Relaxed structures: NaN3

The crystal structure of NaN3 was changed from R-3m to R3m or C2/m. The composition was held, and the atoms and the lattice relaxed within each structure's symmetry.

NaN3 (R-3m), started as R-3m, relaxed in WC (GPAW):
{"group": "R-3m", "cell": {"a": 3.644, "c": 15.24}, "sites": [["N", "3b", 0, 0, 0.5], ["N", "6c", 0, 0, 0.4227], ["Na", "3a", 0, 0, 0]]}

NaN3 (R-3m), started as R-3m, relaxed in vdW-DF-C09 (SIESTA):
{"group": "R-3m", "cell": {"a": 3.589, "c": 15.38}, "sites": [["N", "3b", 0, 0, 0.5], ["N", "6c", 0, 0, 0.4214], ["Na", "3a", 0, 0, 0]]}

NaN3 (C2/m), relaxed in r2SCAN (VASP):
{"group": "C2/m", "cell": {"a": 6.085, "b": 3.629, "c": 5.176, "beta": 105.14}, "sites": [["N", "2d", 0, 0.5, 0.5], ["N", "4i", 0.1081, 0.5, 0.725], ["Na", "2a", 0, 0, 0]]}

NaN3 (C2/m), relaxed in WC (GPAW):
{"group": "C2/m", "cell": {"a": 6.288, "b": 3.656, "c": 5.423, "beta": 110.7}, "sites": [["N", "2d", 0, 0.5, 0.5], ["N", "4i", 0.086, 0.5, 0.7314], ["Na", "2a", 0, 0, 0]]}

NaN3 (C2/m), relaxed in vdW-DF-C09 (SIESTA):
{"group": "C2/m", "cell": {"a": 6.05, "b": 3.646, "c": 5.133, "beta": 103.28}, "sites": [["N", "2d", 0, 0.5, 0.5], ["N", "4i", 0.113, 0.5, 0.727], ["Na", "2a", 0, 0, 0]]}
